Relaxed structures: CaZrIn3Sn3

In CaZrIn3Sn3, every Ca atom was replaced by Sr or Ba. Each began in the structure of CaZrIn3Sn3, and the atoms and the lattice relaxed within its symmetry.

CaZrIn3Sn3 (P4mm), relaxed in SCAN (GPAW):
{"group": "P4mm", "cell": {"a": 4.502, "c": 9.544}, "sites": [["Ca", "1a", 0, 0, 0.0073], ["In", "1b", 0.5, 0.5, 0.9831], ["In", "2c", 0, 0.5, 0.7472], ["Sn", "1b", 0.5, 0.5, 0.5102], ["Sn", "2c", 0, 0.5, 0.2575], ["Zr", "1a", 0, 0, 0.4899]]}

BaZrIn3Sn3 (P4mm), held on the lattice of CaZrIn3Sn3, relaxed in PBE (VASP):
{"group": "P4mm", "cell": {"a": 4.582, "c": 9.634}, "sites": [["Ba", "1a", 0, 0, 0.0132], ["In", "1b", 0.5, 0.5, 0.9657], ["In", "2c", 0, 0.5, 0.7376], ["Sn", "1b", 0.5, 0.5, 0.5076], ["Sn", "2c", 0, 0.5, 0.2718], ["Zr", "1a", 0, 0, 0.4946]]}
